Relaxed structures: La2RuNi3Si4

The amount of Cu in La2RuNi3Si4 was varied, by putting it in place of one Ni atom (4-fold site) in cells of 40 and 20 atoms. In each cell the atoms and the lattice relaxed.

La2RuNi3Si4 (P-4m2), relaxed in LDA (GPAW):
{"group": "P-4m2", "cell": {"a": 4.018, "c": 9.695}, "sites": [["La", "2g", 0, 0.5, 0.7417], ["Ni", "1a", 0, 0, 0], ["Ni", "2g", 0, 0.5, 0.3786], ["Ru", "1b", 0.5, 0.5, 0], ["Si", "1c", 0.5, 0.5, 0.5], ["Si", "1d", 0, 0, 0.5], ["Si", "2g", 0, 0.5, 0.1289]]}

La2RuNi3Si4 (P-4m2), relaxed in r2SCAN+rVV10 (our DFT code):
{"group": "P-4m2", "cell": {"a": 4.055, "c": 9.873}, "sites": [["La", "2g", 0, 0.5, 0.7405], ["Ni", "1a", 0, 0, 0], ["Ni", "2g", 0, 0.5, 0.3794], ["Ru", "1b", 0.5, 0.5, 0], ["Si", "1c", 0.5, 0.5, 0.5], ["Si", "1d", 0, 0, 0.5], ["Si", "2g", 0, 0.5, 0.1267]]}

La2RuNi3Si4 (P-4m2), relaxed in HISS (our DFT code):
{"group": "P-4m2", "cell": {"a": 4.04, "c": 9.896}, "sites": [["La", "2g", 0, 0.5, 0.7394], ["Ni", "1a", 0, 0, 0], ["Ni", "2g", 0, 0.5, 0.3826], ["Ru", "1b", 0.5, 0.5, 0], ["Si", "1c", 0.5, 0.5, 0.5], ["Si", "1d", 0, 0, 0.5], ["Si", "2g", 0, 0.5, 0.123]]}

Cu substituting for Ni (4-fold site) in La2RuNi3Si4 (P-4m2), 8.33% Cu, relaxed in r2SCAN (our DFT code):
{"group": "I-4m2", "cell": {"a": 8.138, "c": 19.836}, "sites": [["Cu", "2a", 0, 0, 0], ["La", "8i", 0, 0.2478, 0.3695], ["La", "8i", 0, 0.2512, 0.8697], ["Ni", "2b", 0, 0, 0.5], ["Ni", "4f", 0, 0.5, 0.0004], ["Ni", "8i", 0, 0.2502, 0.6904], ["Ni", "8i", 0, 0.2502, 0.1902], ["Ru", "8g", 0.2489, 0.2489, 0], ["Si", "2c", 0, 0.5, 0.25], ["Si", "2d", 0, 0.5, 0.75], ["Si", "4e", 0, 0, 0.2496], ["Si", "8h", 0.2499, 0.2501, 0.25], ["Si", "8i", 0, 0.251, 0.5629], ["Si", "8i", 0, 0.257, 0.0657]]}

Cu substituting for Ni (4-fold site) in La2RuNi3Si4 (P-4m2), 8.33% Cu, relaxed in PBEsol (our DFT code):
{"group": "I-4m2", "cell": {"a": 8.088, "c": 19.593}, "sites": [["Cu", "2a", 0, 0, 0], ["La", "8i", 0, 0.2479, 0.37], ["La", "8i", 0, 0.2509, 0.8703], ["Ni", "2b", 0, 0, 0.5], ["Ni", "4f", 0, 0.5, 0.0002], ["Ni", "8i", 0, 0.2501, 0.1897], ["Ni", "8i", 0, 0.2503, 0.6895], ["Ru", "8g", 0.2489, 0.2489, 0], ["Si", "2c", 0, 0.5, 0.25], ["Si", "2d", 0, 0.5, 0.75], ["Si", "4e", 0, 0, 0.2497], ["Si", "8h", 0.2499, 0.2501, 0.75], ["Si", "8i", 0, 0.2508, 0.5642], ["Si", "8i", 0, 0.2569, 0.0666]]}

Cu substituting for Ni (4-fold site) in La2RuNi3Si4 (P-4m2), 8.33% Cu, relaxed in r2SCAN+rVV10 (our DFT code):
{"group": "I-4m2", "cell": {"a": 8.118, "c": 19.754}, "sites": [["Cu", "2a", 0, 0, 0], ["La", "8i", 0, 0.2478, 0.3697], ["La", "8i", 0, 0.2511, 0.8699], ["Ni", "2b", 0, 0, 0.5], ["Ni", "4f", 0, 0.5, 0.0003], ["Ni", "8i", 0, 0.2502, 0.6902], ["Ni", "8i", 0, 0.2502, 0.19], ["Ru", "8g", 0.2489, 0.2489, 0], ["Si", "2c", 0, 0.5, 0.25], ["Si", "2d", 0, 0.5, 0.75], ["Si", "4e", 0, 0, 0.2497], ["Si", "8h", 0.2499, 0.2501, 0.25], ["Si", "8i", 0, 0.2509, 0.5632], ["Si", "8i", 0, 0.2569, 0.0659]]}

Cu substituting for Ni (4-fold site) in La2RuNi3Si4 (P-4m2), 8.33% Cu, relaxed in HSE06 (our DFT code):
{"group": "I-4m2", "cell": {"a": 8.115, "c": 19.803}, "sites": [["Cu", "2a", 0, 0, 0], ["La", "8i", 0, 0.2476, 0.3693], ["La", "8i", 0, 0.2515, 0.8693], ["Ni", "2b", 0, 0, 0.5], ["Ni", "4f", 0, 0.5, 0.0003], ["Ni", "8i", 0, 0.25, 0.6913], ["Ni", "8i", 0, 0.2503, 0.191], ["Ru", "8g", 0.2488, 0.2488, 0], ["Si", "2c", 0, 0.5, 0.25], ["Si", "2d", 0, 0.5, 0.75], ["Si", "4e", 0, 0, 0.2496], ["Si", "8h", 0.2498, 0.2502, 0.25], ["Si", "8i", 0, 0.2518, 0.5623], ["Si", "8i", 0, 0.2587, 0.0656]]}

Cu substituting for Ni (4-fold site) in La2RuNi3Si4 (P-4m2), 8.33% Cu, relaxed in HISS (our DFT code):
{"group": "I-4m2", "cell": {"a": 8.087, "c": 19.797}, "sites": [["Cu", "2a", 0, 0, 0], ["La", "8i", 0, 0.2474, 0.3692], ["La", "8i", 0, 0.2517, 0.8691], ["Ni", "2b", 0, 0, 0.5], ["Ni", "4f", 0, 0.5, 0.0003], ["Ni", "8i", 0, 0.2499, 0.6919], ["Ni", "8i", 0, 0.2504, 0.1915], ["Ru", "8g", 0.2488, 0.2488, 0], ["Si", "2c", 0, 0.5, 0.25], ["Si", "2d", 0, 0.5, 0.75], ["Si", "4e", 0, 0, 0.2495], ["Si", "8h", 0.2497, 0.2503, 0.25], ["Si", "8i", 0, 0.2523, 0.5615], ["Si", "8i", 0, 0.2591, 0.0651]]}

Cu substituting for Ni (4-fold site) in La2RuNi3Si4 (P-4m2), 16.7% Cu, relaxed in r2SCAN (our DFT code):
{"group": "I-42m", "cell": {"a": 5.773, "c": 19.775}, "sites": [["Cu", "2a", 0, 0, 0], ["La", "8i", 0.2494, 0.2494, 0.1299], ["Ni", "2b", 0, 0, 0.5], ["Ni", "8i", 0.2499, 0.2499, 0.3093], ["Ru", "4c", 0, 0.5, 0], ["Si", "4d", 0, 0.5, 0.25], ["Si", "4e", 0, 0, 0.2501], ["Si", "8i", 0.2442, 0.2442, 0.4353]]}

Cu substituting for Ni (4-fold site) in La2RuNi3Si4 (P-4m2), 16.7% Cu, relaxed in PBEsol (our DFT code):
{"group": "I-42m", "cell": {"a": 5.735, "c": 19.539}, "sites": [["Cu", "2a", 0, 0, 0], ["La", "8i", 0.2493, 0.2493, 0.1295], ["Ni", "2b", 0, 0, 0.5], ["Ni", "8i", 0.2499, 0.2499, 0.31], ["Ru", "4c", 0, 0.5, 0], ["Si", "4d", 0, 0.5, 0.25], ["Si", "4e", 0, 0, 0.2501], ["Si", "8i", 0.2442, 0.2442, 0.4342]]}

Cu substituting for Ni (4-fold site) in La2RuNi3Si4 (P-4m2), 16.7% Cu, relaxed in LDA (GPAW):
{"group": "I-42m", "cell": {"a": 5.699, "c": 19.388}, "sites": [["Cu", "2a", 0, 0, 0], ["La", "8i", 0.2491, 0.2491, 0.1293], ["Ni", "2b", 0, 0, 0.5], ["Ni", "8i", 0.2499, 0.2499, 0.31], ["Ru", "4c", 0, 0.5, 0], ["Si", "4d", 0, 0.5, 0.25], ["Si", "4e", 0, 0, 0.2502], ["Si", "8i", 0.244, 0.244, 0.434]]}

Cu substituting for Ni (4-fold site) in La2RuNi3Si4 (P-4m2), 16.7% Cu, relaxed in r2SCAN+rVV10 (our DFT code):
{"group": "I-42m", "cell": {"a": 5.756, "c": 19.708}, "sites": [["Cu", "2a", 0, 0, 0], ["La", "8i", 0.2494, 0.2494, 0.1298], ["Ni", "2b", 0, 0, 0.5], ["Ni", "8i", 0.2499, 0.2499, 0.3096], ["Ru", "4c", 0, 0.5, 0], ["Si", "4d", 0, 0.5, 0.25], ["Si", "4e", 0, 0, 0.2501], ["Si", "8i", 0.2442, 0.2442, 0.435]]}

Cu substituting for Ni (4-fold site) in La2RuNi3Si4 (P-4m2), 16.7% Cu, relaxed in HSE06 (our DFT code):
{"group": "I-42m", "cell": {"a": 5.754, "c": 19.77}, "sites": [["Cu", "2a", 0, 0, 0], ["La", "8i", 0.2496, 0.2496, 0.1301], ["Ni", "2b", 0, 0, 0.5], ["Ni", "8i", 0.25, 0.25, 0.3083], ["Ru", "4c", 0, 0.5, 0], ["Si", "4d", 0, 0.5, 0.25], ["Si", "4e", 0, 0, 0.2501], ["Si", "8i", 0.2429, 0.2429, 0.4355]]}

Cu substituting for Ni (4-fold site) in La2RuNi3Si4 (P-4m2), 16.7% Cu, relaxed in HISS (our DFT code):
{"group": "I-42m", "cell": {"a": 5.733, "c": 19.79}, "sites": [["Cu", "2a", 0, 0, 0], ["La", "8i", 0.2496, 0.2496, 0.1301], ["Ni", "2b", 0, 0, 0.5], ["Ni", "8i", 0.25, 0.25, 0.3078], ["Ru", "4c", 0, 0.5, 0], ["Si", "4d", 0, 0.5, 0.25], ["Si", "4e", 0, 0, 0.2501], ["Si", "8i", 0.2426, 0.2426, 0.4363]]}
